Relaxed structures: GeSi3C4

The amount of In in GeSi3C4 was varied, by putting it in place of one Si atom (site 2 of 3) in cells of 32 and 16 atoms. In each cell the atoms and the lattice relaxed.

In substituting for Si (site 2 of 3) in GeSi3C4 (P3m1), 8.33% In, relaxed in PBEsol (VASP):
{"group": "P3m1", "cell": {"a": 6.28, "c": 10.352}, "sites": [["C", "1a", 0, 0, 0.4832], ["C", "1a", 0, 0, 0.9984], ["C", "1b", "1/3", "2/3", 0.7534], ["C", "1c", "2/3", "1/3", 0.244], ["C", "3d", 0.0006, 0.5003, 0.5077], ["C", "3d", 0.001, 0.5005, 0.0015], ["C", "3d", 0.1682, 0.3363, 0.2411], ["C", "3d", 0.3653, 0.1827, 0.7605], ["Ge", "1c", "2/3", "1/3", 0.4388], ["Ge", "3d", 0.1683, 0.3367, 0.4335], ["In", "1a", 0, 0, 0.6856], ["Si", "1a", 0, 0, 0.1843], ["Si", "1b", "1/3", "2/3", 0.9396], ["Si", "3d", 0.0009, 0.5005, 0.1838], ["Si", "3d", 0.3383, 0.1692, 0.9406], ["Si", "3d", 0.5, 0.0001, 0.6915]]}

In substituting for Si (site 2 of 3) in GeSi3C4 (P3m1), 16.7% In, spin-polarized, relaxed in PBEsol (VASP):
16
Lattice="3.1466 0 0 -1.5733 2.7251 0 0 0 21.1807" pbc="T T T"
Si 0 0 1.744
C 0 1.817 2.341
Ge 0 1.817 4.34
C 0 0 5.017
In 0 0 7.185
C 1.573 0.908 8.369
Si 1.573 0.908 10.22
C 0 0 10.847
Si 0 0 12.743
C 0 1.817 13.343
Ge 0 1.817 15.338
C 0 0 16.028
Si 0 0 17.908
C 1.573 0.908 18.511
Si 1.573 0.908 20.413
C 0 0 21.028
